Relaxed structures: CaLaPTe

One point defect at a time was put into CaLaPTe: La-on-Ca antisite; La vacancy. The perfect cell has 28 atoms. Its lattice was held, and the atoms relaxed.

CaLaPTe (R3m), relaxed in r2SCAN (our DFT code):
{"group": "R3m", "cell": {"a": 4.385, "c": 21.726}, "sites": [["Ca", "3a", 0, 0, 0.9998], ["La", "3a", 0, 0, 0.4785], ["P", "3a", 0, 0, 0.7426], ["Te", "3a", 0, 0, 0.2431]]}

CaLaPTe (R3m), relaxed in BEEF-vdW (VASP):
{"group": "R3m", "cell": {"a": 4.4, "c": 21.876}, "sites": [["Ca", "3a", 0, 0, 0.0004], ["La", "3a", 0, 0, 0.4782], ["P", "3a", 0, 0, 0.7429], ["Te", "3a", 0, 0, 0.2425]]}

A neutral La-on-Ca antisite in CaLaPTe (R3m), 28-atom cell, relaxed in r2SCAN (our DFT code):
{"group": "R3", "cell": {"a": 11.602, "c": 21.726}, "sites": [["Ca", "9b", 0.0467, 0.8106, 0.6663], ["Ca", "9b", 0.1426, 0.4303, 0.9996], ["La", "3a", 0, 0, 0.0003], ["La", "3a", 0, 0, 0.5207], ["La", "9b", 0.0482, 0.81, 0.1881], ["La", "9b", 0.1425, 0.4261, 0.5198], ["P", "3a", 0, 0, 0.2578], ["P", "9b", 0.0479, 0.8116, 0.9256], ["P", "9b", 0.1431, 0.4288, 0.2578], ["Te", "3a", 0, 0, 0.7572], ["Te", "9b", 0.046, 0.8082, 0.4234], ["Te", "9b", 0.1405, 0.4254, 0.758]]}

A neutral La-on-Ca antisite in CaLaPTe (R3m), 28-atom cell, relaxed in PBEsol (our DFT code):
{"group": "R3", "cell": {"a": 11.444, "c": 21.385}, "sites": [["Ca", "9b", 0.0468, 0.8105, 0.6664], ["Ca", "9b", 0.1424, 0.4301, 0.9997], ["La", "3a", 0, 0, 0.001], ["La", "3a", 0, 0, 0.5205], ["La", "9b", 0.0482, 0.8101, 0.1878], ["La", "9b", 0.1429, 0.4264, 0.5198], ["P", "3a", 0, 0, 0.2579], ["P", "9b", 0.0481, 0.8118, 0.9257], ["P", "9b", 0.1431, 0.4288, 0.2577], ["Te", "3a", 0, 0, 0.7572], ["Te", "9b", 0.0459, 0.8082, 0.4234], ["Te", "9b", 0.1403, 0.425, 0.7581]]}

A neutral La-on-Ca antisite in CaLaPTe (R3m), 28-atom cell, relaxed in BEEF-vdW (VASP):
{"group": "R3", "cell": {"a": 11.641, "c": 21.876}, "sites": [["Ca", "9b", 0.0469, 0.8107, 0.6657], ["Ca", "9b", 0.1425, 0.4303, 0.999], ["La", "3a", 0, 0, 0.521], ["La", "3a", 0, 0, 0], ["La", "9b", 0.0482, 0.8099, 0.1883], ["La", "9b", 0.1425, 0.4263, 0.5203], ["P", "3a", 0, 0, 0.2575], ["P", "9b", 0.0477, 0.8118, 0.9255], ["P", "9b", 0.1431, 0.4287, 0.2575], ["Te", "3a", 0, 0, 0.7578], ["Te", "9b", 0.0461, 0.8082, 0.424], ["Te", "9b", 0.141, 0.426, 0.7584]]}

A neutral La-on-Ca antisite in CaLaPTe (R3m), 28-atom cell, relaxed in LDA (CP2K):
{"group": "R3", "cell": {"a": 11.381, "c": 21.219}, "sites": [["Ca", "9b", 0.0457, 0.2366, 0.6666], ["Ca", "9b", 0.1436, 0.7134, 0.9999], ["La", "3a", 0, 0, 0.4796], ["La", "3a", 0, 0, 0.999], ["La", "9b", 0.0502, 0.2404, 0.147], ["La", "9b", 0.1438, 0.7151, 0.4792], ["P", "3a", 0, 0, 0.7414], ["P", "9b", 0.0475, 0.2378, 0.4082], ["P", "9b", 0.1445, 0.7152, 0.7406], ["Te", "3a", 0, 0, 0.2437], ["Te", "9b", 0.049, 0.2427, 0.9092], ["Te", "9b", 0.1416, 0.7125, 0.2441]]}

A neutral La vacancy in CaLaPTe (R3m), 28-atom cell, spin-polarized, relaxed in r2SCAN (our DFT code):
{"group": "R3", "cell": {"a": 11.602, "c": 21.726}, "sites": [["Ca", "3a", 0, 0, 0.4274], ["Ca", "9b", 0.0461, 0.8109, 0.0947], ["Ca", "9b", 0.1539, 0.4325, 0.4305], ["La", "9b", 0.0479, 0.8068, 0.6144], ["La", "9b", 0.1429, 0.4266, 0.9489], ["P", "3a", 0, 0, 0.6838], ["P", "9b", 0.0476, 0.8096, 0.3518], ["P", "9b", 0.1364, 0.4195, 0.6914], ["Te", "3a", 0, 0, 0.186], ["Te", "9b", 0.0514, 0.812, 0.8524], ["Te", "9b", 0.1417, 0.4289, 0.1843]]}

A neutral La vacancy in CaLaPTe (R3m), 28-atom cell, spin-polarized, relaxed in PBEsol (our DFT code) (doubtful):
{"group": "R3", "cell": {"a": 11.444, "c": 21.385}, "sites": [["Ca", "3a", 0, 0, 0.4276], ["Ca", "9b", 0.0461, 0.814, 0.0929], ["Ca", "9b", 0.1519, 0.4319, 0.43], ["La", "9b", 0.0507, 0.8082, 0.615], ["La", "9b", 0.1406, 0.4248, 0.9496], ["P", "3a", 0, 0, 0.6841], ["P", "9b", 0.0464, 0.8085, 0.3523], ["P", "9b", 0.1337, 0.4157, 0.6915], ["Te", "3a", 0, 0, 0.1867], ["Te", "9b", 0.0516, 0.8127, 0.8522], ["Te", "9b", 0.1433, 0.4283, 0.1844]]}

A neutral La vacancy in CaLaPTe (R3m), 28-atom cell, spin-polarized, relaxed in BEEF-vdW (VASP):
{"group": "R3", "cell": {"a": 11.641, "c": 21.876}, "sites": [["Ca", "3a", 0, 0, 0.4268], ["Ca", "9b", 0.0457, 0.8116, 0.0935], ["Ca", "9b", 0.1532, 0.432, 0.4298], ["La", "9b", 0.0487, 0.8073, 0.6149], ["La", "9b", 0.1423, 0.4263, 0.9495], ["P", "3a", 0, 0, 0.6836], ["P", "9b", 0.0475, 0.8094, 0.3517], ["P", "9b", 0.1358, 0.4188, 0.6907], ["Te", "3a", 0, 0, 0.1868], ["Te", "9b", 0.0511, 0.8128, 0.8531], ["Te", "9b", 0.1424, 0.4287, 0.185]]}

A neutral La vacancy in CaLaPTe (R3m), 28-atom cell, spin-polarized, relaxed in LDA (CP2K) (doubtful):
{"group": "R3", "cell": {"a": 11.381, "c": 21.219}, "sites": [["Ca", "3a", 0, 0, 0.572], ["Ca", "9b", 0.0528, 0.2351, 0.2365], ["Ca", "9b", 0.1466, 0.7122, 0.5731], ["La", "9b", 0.0495, 0.2422, 0.7172], ["La", "9b", 0.1415, 0.7176, 0.0519], ["P", "3a", 0, 0, 0.3151], ["P", "9b", 0.0508, 0.2494, 0.9749], ["P", "9b", 0.1421, 0.7134, 0.3137], ["Te", "3a", 0, 0, 0.8141], ["Te", "9b", 0.0482, 0.2382, 0.483], ["Te", "9b", 0.1471, 0.7175, 0.8152]]}
